Relaxed structures: Cd2SnO3

In Cd2SnO3, every O atom was replaced by S or Se. Each began in the structure of Cd2SnO3, and the atoms and the lattice relaxed within its symmetry.

Cd2SnO3 (P-3m1), unstable to distortion according to a learned potential, relaxed in PBEsol (VASP):
{"group": "P-3m1", "cell": {"a": 3.404, "c": 8.387}, "sites": [["Cd", "2d", "1/3", "2/3", 0.6576], ["O", "1b", 0, 0, 0.5], ["O", "2d", "1/3", "2/3", 0.184], ["Sn", "1a", 0, 0, 0]]}

Cd2SnO3 (P-3m1), unstable to distortion according to a learned potential, relaxed in optPBE-vdW (VASP):
{"group": "P-3m1", "cell": {"a": 3.468, "c": 8.53}, "sites": [["Cd", "2d", "1/3", "2/3", 0.6579], ["O", "1b", 0, 0, 0.5], ["O", "2d", "1/3", "2/3", 0.1833], ["Sn", "1a", 0, 0, 0]]}

Cd2SnS3 (P-3m1), relaxed in r2SCAN (VASP):
{"group": "P-3m1", "cell": {"a": 3.954, "c": 9.641}, "sites": [["Cd", "2d", "1/3", "2/3", 0.6599], ["S", "1b", 0, 0, 0.5], ["S", "2d", "1/3", "2/3", 0.1811], ["Sn", "1a", 0, 0, 0]]}

Cd2SnS3 (P-3m1), relaxed in optPBE-vdW (VASP):
{"group": "P-3m1", "cell": {"a": 4.002, "c": 9.751}, "sites": [["Cd", "2d", "1/3", "2/3", 0.66], ["S", "1b", 0, 0, 0.5], ["S", "2d", "1/3", "2/3", 0.1809], ["Sn", "1a", 0, 0, 0]]}

Cd2SnSe3 (P-3m1), relaxed in r2SCAN (VASP):
{"group": "P-3m1", "cell": {"a": 4.112, "c": 10.014}, "sites": [["Cd", "2d", "1/3", "2/3", 0.6604], ["Se", "1b", 0, 0, 0.5], ["Se", "2d", "1/3", "2/3", 0.1797], ["Sn", "1a", 0, 0, 0]]}

Cd2SnSe3 (P-3m1), relaxed in PBEsol (VASP):
{"group": "P-3m1", "cell": {"a": 4.073, "c": 9.881}, "sites": [["Cd", "2d", "1/3", "2/3", 0.6603], ["Se", "1b", 0, 0, 0.5], ["Se", "2d", "1/3", "2/3", 0.1797], ["Sn", "1a", 0, 0, 0]]}

Cd2SnSe3 (P-3m1), relaxed in optPBE-vdW (VASP):
{"group": "P-3m1", "cell": {"a": 4.169, "c": 10.146}, "sites": [["Cd", "2d", "1/3", "2/3", 0.6605], ["Se", "1b", 0, 0, 0.5], ["Se", "2d", "1/3", "2/3", 0.1794], ["Sn", "1a", 0, 0, 0]]}
